Relaxed structures: In2GaAlO6

One point defect at a time was put into In2GaAlO6: Ga-on-Al antisite; Li interstitial. The perfect cell has 40 atoms. Its lattice was held, and the atoms relaxed.

A neutral Ga-on-Al antisite in In2GaAlO6 (R3), 40-atom cell, relaxed in PBE (Quantum ESPRESSO):
{"group": "R3", "cell": {"a": 10.515, "c": 13.783}, "sites": [["Al", "9b", 0.0001, 0.4999, 0.8512], ["Ga", "3a", 0, 0, 0.3545], ["Ga", "3a", 0, 0, 0.8537], ["Ga", "9b", 0.1664, 0.334, 0.688], ["In", "3a", 0, 0, 0.1362], ["In", "3a", 0, 0, 0.6334], ["In", "9b", 0.0018, 0.5008, 0.1359], ["In", "9b", 0.1672, 0.8313, 0.9671], ["O", "9b", 0.0023, 0.1932, 0.5859], ["O", "9b", 0.003, 0.6934, 0.5849], ["O", "9b", 0.0113, 0.3133, 0.0898], ["O", "9b", 0.0117, 0.814, 0.0885], ["O", "9b", 0.0186, 0.8606, 0.7532], ["O", "9b", 0.0254, 0.1635, 0.2529], ["O", "9b", 0.1762, 0.0282, 0.921], ["O", "9b", 0.1776, 0.1456, 0.4223]]}

A neutral Li interstitial in In2GaAlO6 (R3), 40-atom cell, relaxed in PBE (Quantum ESPRESSO):
{"group": "R3", "cell": {"a": 10.515, "c": 13.783}, "sites": [["Al", "3a", 0, 0, 0.3306], ["Al", "9b", 0.0003, 0.5006, 0.3521], ["Ga", "3a", 0, 0, 0.8685], ["Ga", "9b", 0.1654, 0.8317, 0.1873], ["In", "3a", 0, 0, 0.1216], ["In", "3a", 0, 0, 0.6618], ["In", "9b", 0.0009, 0.4985, 0.1332], ["In", "9b", 0.1655, 0.3347, 0.9679], ["Li", "3a", 0, 0, 0.4928], ["O", "9b", 0.0047, 0.6922, 0.0848], ["O", "9b", 0.005, 0.1988, 0.0851], ["O", "9b", 0.0088, 0.3086, 0.5901], ["O", "9b", 0.0107, 0.8223, 0.5876], ["O", "9b", 0.0167, 0.8629, 0.2486], ["O", "9b", 0.0315, 0.1704, 0.7619], ["O", "9b", 0.1616, 0.024, 0.4147], ["O", "9b", 0.1815, 0.1474, 0.9265]]}
